K4Au4Se2TeS (Imm2)

This crystal was derived from Rb2Au2SeTe (Amm2) by replacing 50% of the Te by S in an ordered pattern, then replacing Rb by K.

HSE06: hybrid DFT (our DFT code), gave the structure
r2SCAN: meta-GGA DFT (our DFT code), relaxed for itself
HISS: hybrid DFT (our DFT code), relaxed for itself

Computing times, on virtual CPUs of a shared AMD EPYC server
Method | k-points | One run
HSE06 (our DFT code) | 3×3×3 | 2 min on 2 CPUs
r2SCAN (our DFT code) | 4×4×4 | 2.3 min on 1 CPU
HISS (our DFT code) | 3×3×3 | 2 min on 2 CPUs
One run is the wall time to compute the 12-atom cell from scratch, at fixed geometry with those k-points, plus any analysis of its bands, orbitals and charges, which differs between methods. Semilocal runs correct the energies, forces and stresses of HSE06 (our DFT code) and HISS (our DFT code) for a coarse k-mesh, and a single run's time leaves them out.

Spin-orbit coupling is left out of the properties listed below, though the crystal holds Te. The formation energy's elemental references include the S8 molecule. HISS is a doubly range-separated hybrid on PBE, with exact exchange only at middle range. The HSE06 k-mesh is coarse, which can put its gap about 0.05 eV off.

Band gap (eV): HSE06 gives 2.75, r2SCAN gives 2.20, HISS gives 3.04
Formation energy (eV/atom): HSE06 gives −0.799, r2SCAN gives −0.829
Volume per atom (Å³): HSE06 gives 32.33, r2SCAN gives 30.73, HISS gives 31.73
Harmonic-mean electron mass (m_e): r2SCAN gives 0.447, HISS gives 0.440

In HSE06 the gap is indirect. Local-orbital LDA in the program SIESTA disagrees on the volume per atom, giving 26.80 Å³. The machine-learned potential SevenNet-0 has no result, as it relaxes the parent to another structure.

At 0 K, HSE06 finds no imaginary vibration at the zone centre, though PBEsol in our DFT code finds a vibration that is very soft or unstable.

The crystal is orthorhombic (Imm2). Its primitive cell in extended XYZ format, in Å:
12
Lattice="0 6.6344 0 0 0 -8.0606 -7.2553 3.3172 -4.0303" pbc="T T T"
Se -3.812 3.317 -2.786
Se -3.443 6.634 -6.817
K 0 0 -0.241
K 0 3.317 -3.934
K -3.67 3.317 -6.257
K -3.586 6.634 -2.227
S 0 0 -3.546
Te 0 3.317 -7.574
Au -5.571 3.317 -9.167
Au -5.282 6.634 -5.222
Au -1.973 3.317 -1.191
Au -1.684 6.634 -5.136